Relaxed structures: GaAlO3

In GaAlO3, one Ga atom in 8 was replaced by Zn, Sn or Pb. All runs used one cell of 40 atoms, in which the atoms and the lattice relaxed.

Zn substituting for Ga in GaAlO3 (R-3), 1 in 8, spin-polarized, relaxed in PBEsol (VASP):
{"group": "R3", "cell": {"a": 9.787, "c": 13.284}, "sites": [["Al", "3a", 0, 0, 0.3496], ["Al", "3a", 0, 0, 0.6529], ["Al", "9b", 0.1662, 0.832, 0.6822], ["Al", "9b", 0.1671, 0.8328, 0.9843], ["Ga", "3a", 0, 0, 0.1411], ["Ga", "9b", 0.1665, 0.8326, 0.1924], ["Ga", "9b", 0.1672, 0.3351, 0.4748], ["O", "9b", 0.0044, 0.1571, 0.7442], ["O", "9b", 0.0045, 0.6545, 0.7482], ["O", "9b", 0.0121, 0.1832, 0.0799], ["O", "9b", 0.0162, 0.8389, 0.5863], ["O", "9b", 0.0168, 0.3392, 0.5854], ["O", "9b", 0.1539, 0.1495, 0.253], ["O", "9b", 0.1555, 0.6793, 0.5869], ["O", "9b", 0.1714, 0.4881, 0.0806], ["Zn", "3a", 0, 0, 0.8618]]}

Pb substituting for Ga in GaAlO3 (R-3), 1 in 8, spin-polarized, relaxed in PBEsol (VASP):
{"group": "R3", "cell": {"a": 9.9, "c": 13.381}, "sites": [["Al", "3a", 0, 0, 0.3479], ["Al", "3a", 0, 0, 0.6513], ["Al", "9b", 0.0039, 0.5041, 0.3499], ["Al", "9b", 0.17, 0.3404, 0.9862], ["Ga", "3a", 0, 0, 0.1404], ["Ga", "9b", 0.0064, 0.5019, 0.1403], ["Ga", "9b", 0.1652, 0.8309, 0.1945], ["O", "9b", 0.002, 0.6521, 0.7502], ["O", "9b", 0.011, 0.1811, 0.076], ["O", "9b", 0.0147, 0.8426, 0.5857], ["O", "9b", 0.0176, 0.3409, 0.5832], ["O", "9b", 0.1316, 0.6791, 0.5885], ["O", "9b", 0.1506, 0.1484, 0.2527], ["O", "9b", 0.1582, 0.0001, 0.7417], ["O", "9b", 0.174, 0.489, 0.0793], ["Pb", "3a", 0, 0, 0.8762]]}
